Crystal record: In4Al4P4SbAs3 (Cm)

In4Al4P4SbAs3 was modelled from InAlPAs (Pm; itself made from InAs by substitution) by replacing 25% of the As by Sb in an ordered pattern.

How was it computed?
Structure relaxed by PBEsol in the program VASP. Also run on that structure: the hybrid B3LYP (VASP). Relaxed separately: the machine-learned potential SevenNet-l3i5.

Computing times, on virtual CPUs of a shared server
Method | k-points | One run
PBEsol (VASP) | 4×4×4 | 4.2 min on 2 CPUs
B3LYP (VASP) | 2×2×2 | 5 min on 4 CPUs
SevenNet-l3i5 | n/a | under 1 s on 1 CPU
One run is the wall time to compute the 16-atom cell from scratch, at fixed geometry with those k-points, plus any analysis of its bands, orbitals and charges, which differs between methods.

The formation energy's elemental references include orthorhombic P.

Where are the atoms?
The crystal is monoclinic (Cm). Its primitive cell in extended XYZ format, in Å:
16
Lattice="0 -8.2531 0 7.1569 -4.1266 0.0029 -2.3829 4.1266 6.7291" pbc="T T T"
Al -1.244 2.063 5.857
Al -1.335 -2.063 5.845
Al 2.491 0.083 5.895
Al 2.491 -4.21 5.895
P 4.781 -8.253 6.638
P 4.781 -4.127 6.638
P -1.19 2.063 3.467
P -1.183 -2.063 3.472
Sb 1.185 -2.063 6.618
As 1.185 -6.19 6.623
As 2.379 -0.005 3.471
As 2.379 -4.121 3.471
In -0.042 0.004 2.511
In -0.042 -4.13 2.511
In 3.626 -6.19 2.605
In 3.625 -2.063 2.524

What does the calculation predict?
Band gap (eV): PBEsol gives 0.53, B3LYP gives 1.77
Formation energy (eV/atom): PBEsol gives −0.279, SevenNet-l3i5 gives −0.342
Volume per atom (Å³): PBEsol gives 24.85, SevenNet-l3i5 gives 25.70
Bulk modulus (GPa): SevenNet-l3i5 gives 57
Harmonic-mean electron mass (m_e): PBEsol gives 0.084
Harmonic-mean hole mass (m_e): PBEsol gives 0.18

In PBEsol the gap is direct in this ordered cell.

What is known of its stability?
At 0 K, SevenNet-l3i5 finds no imaginary vibration at the zone centre.